Relaxed structures: Ti4GaAl3

In Ti4GaAl3, every Ga atom was replaced by Si or In. Each began in the structure of Ti4GaAl3, and the atoms and the lattice relaxed within its symmetry.

Ti4SiAl3 (Cmmm), relaxed in PBEsol (VASP):
{"group": "Cmmm", "cell": {"a": 5.548, "b": 11.079, "c": 3.965}, "sites": [["Al", "2b", 0, 0.5, 0], ["Al", "4i", 0, 0.25, 0], ["Si", "2a", 0, 0, 0], ["Ti", "8q", 0.2473, 0.1234, 0.5]]}

Ti4InAl3 (Cmmm), relaxed in PBEsol (VASP):
{"group": "Cmmm", "cell": {"a": 5.663, "b": 11.318, "c": 4.102}, "sites": [["Al", "2b", 0, 0.5, 0], ["Al", "4i", 0, 0.2532, 0], ["In", "2a", 0, 0, 0], ["Ti", "8q", 0.2448, 0.3719, 0.5]]}
